Computed properties of AlW8 (I4/mmm)

AlW8 was derived from TiW8 (I4/mmm) by replacing Ti by Al.

We optimised the atoms and lattice with plane-wave r2SCAN in VASP, keeping the symmetry. For comparison we relaxed it with the machine-learned potential MACE-MPA-0.

Computing times, on virtual CPUs of a shared Intel Xeon server
Method | k-points | One run
r2SCAN (VASP) | 10×10×10 | 3.4 min on 16 CPUs
MACE-MPA-0 | n/a | under 1 s on 1 CPU
One run is the wall time to compute the 9-atom cell from scratch, at fixed geometry with those k-points, plus any analysis of its bands, orbitals and charges, which differs between methods.

The density of states is a broadened average over interpolated bands, and can be 20% or more from the value at the Fermi level itself.

The crystal is tetragonal (I4/mmm). Its primitive cell in POSCAR format:
AlW8
1.0
0 0 -3.1538
4.7509 -4.7509 -1.5769
-4.7509 -4.7509 1.5769
Al W
1 8
Direct
0 0 0
0.6693 0 0.3387
0.3307 0 0.6613
0.3307 0.3387 0
0.6693 0.6613 0
0.6705 0.3295 0.6705
0.3295 0.6705 0.3295
0 0.6705 0.6705
0 0.3295 0.3295

Property | r2SCAN | MACE-MPA-0
Formation energy (eV/atom) | 0.023 | 0.029
Volume per atom (Å³) | 15.82 | 15.94
Bulk modulus (GPa) | n/a | 304
Density of states at E_F (states/eV per atom) | 0.52 | n/a

It has no band gap in r2SCAN, and the states at the Fermi level are mainly W d. The tight-binding model GFN1-xTB has no result, as it failed a test of convergence.

At 0 K, MACE-MPA-0 finds no imaginary vibration in a supercell of 18 atoms. In r2SCAN it is unstable against its elements.